Relaxed structures: LiLa2AgO2S2

In LiLa2AgO2S2, every S atom was replaced by Se or Te. Each began in the structure of LiLa2AgO2S2, and the atoms and the lattice relaxed within its symmetry.

LiLa2AgO2S2 (P-4m2), relaxed in HSE06 (VASP):
{"group": "P-4m2", "cell": {"a": 4.036, "c": 8.931}, "sites": [["Ag", "1b", 0.5, 0.5, 0], ["La", "2g", 0, 0.5, 0.3625], ["Li", "1a", 0, 0, 0], ["O", "1c", 0.5, 0.5, 0.5], ["O", "1d", 0, 0, 0.5], ["S", "2g", 0, 0.5, 0.8224]]}

LiLa2AgO2Se2 (P-4m2), relaxed in HSE06 (VASP):
{"group": "P-4m2", "cell": {"a": 4.106, "c": 9.251}, "sites": [["Ag", "1b", 0.5, 0.5, 0], ["La", "2g", 0, 0.5, 0.3704], ["Li", "1a", 0, 0, 0], ["O", "1c", 0.5, 0.5, 0.5], ["O", "1d", 0, 0, 0.5], ["Se", "2g", 0, 0.5, 0.8159]]}

LiLa2AgO2Se2 (P-4m2), relaxed in PBEsol (VASP):
{"group": "P-4m2", "cell": {"a": 4.076, "c": 9.047}, "sites": [["Ag", "1b", 0.5, 0.5, 0], ["La", "2g", 0, 0.5, 0.3671], ["Li", "1a", 0, 0, 0], ["O", "1c", 0.5, 0.5, 0.5], ["O", "1d", 0, 0, 0.5], ["Se", "2g", 0, 0.5, 0.8148]]}

LiLa2AgO2Te2 (P-4m2), relaxed in PBEsol (VASP):
{"group": "P-4m2", "cell": {"a": 4.193, "c": 9.595}, "sites": [["Ag", "1b", 0.5, 0.5, 0], ["La", "2g", 0, 0.5, 0.3804], ["Li", "1a", 0, 0, 0], ["O", "1c", 0.5, 0.5, 0.5], ["O", "1d", 0, 0, 0.5], ["Te", "2g", 0, 0.5, 0.8087]]}

LiLa2AgO2Te2 (P-4m2), relaxed in r2SCAN (VASP):
{"group": "P-4m2", "cell": {"a": 4.24, "c": 9.786}, "sites": [["Ag", "1b", 0.5, 0.5, 0], ["La", "2g", 0, 0.5, 0.3824], ["Li", "1a", 0, 0, 0], ["O", "1c", 0.5, 0.5, 0.5], ["O", "1d", 0, 0, 0.5], ["Te", "2g", 0, 0.5, 0.8102]]}

LiLa2AgO2Se2 (P-4m2), held on the lattice of LiLa2AgO2S2, relaxed in HSE06 (VASP):
{"group": "P-4m2", "cell": {"a": 4.036, "c": 8.932}, "sites": [["Ag", "1b", 0.5, 0.5, 0], ["La", "2g", 0, 0.5, 0.3651], ["Li", "1a", 0, 0, 0], ["O", "1c", 0.5, 0.5, 0.5], ["O", "1d", 0, 0, 0.5], ["Se", "2g", 0, 0.5, 0.8145]]}

LiLa2AgO2Se2 (P-4m2), held on the lattice of LiLa2AgO2S2, relaxed in PBEsol (VASP):
{"group": "P-4m2", "cell": {"a": 4.003, "c": 8.739}, "sites": [["Ag", "1b", 0.5, 0.5, 0], ["La", "2g", 0, 0.5, 0.3616], ["Li", "1a", 0, 0, 0], ["O", "1c", 0.5, 0.5, 0.5], ["O", "1d", 0, 0, 0.5], ["Se", "2g", 0, 0.5, 0.813]]}

LiLa2AgO2Se2 (P-4m2), held on the lattice of LiLa2AgO2S2, relaxed in r2SCAN (VASP):
{"group": "P-4m2", "cell": {"a": 4.044, "c": 8.903}, "sites": [["Ag", "1b", 0.5, 0.5, 0], ["La", "2g", 0, 0.5, 0.3639], ["Li", "1a", 0, 0, 0], ["O", "1c", 0.5, 0.5, 0.5], ["O", "1d", 0, 0, 0.5], ["Se", "2g", 0, 0.5, 0.8148]]}
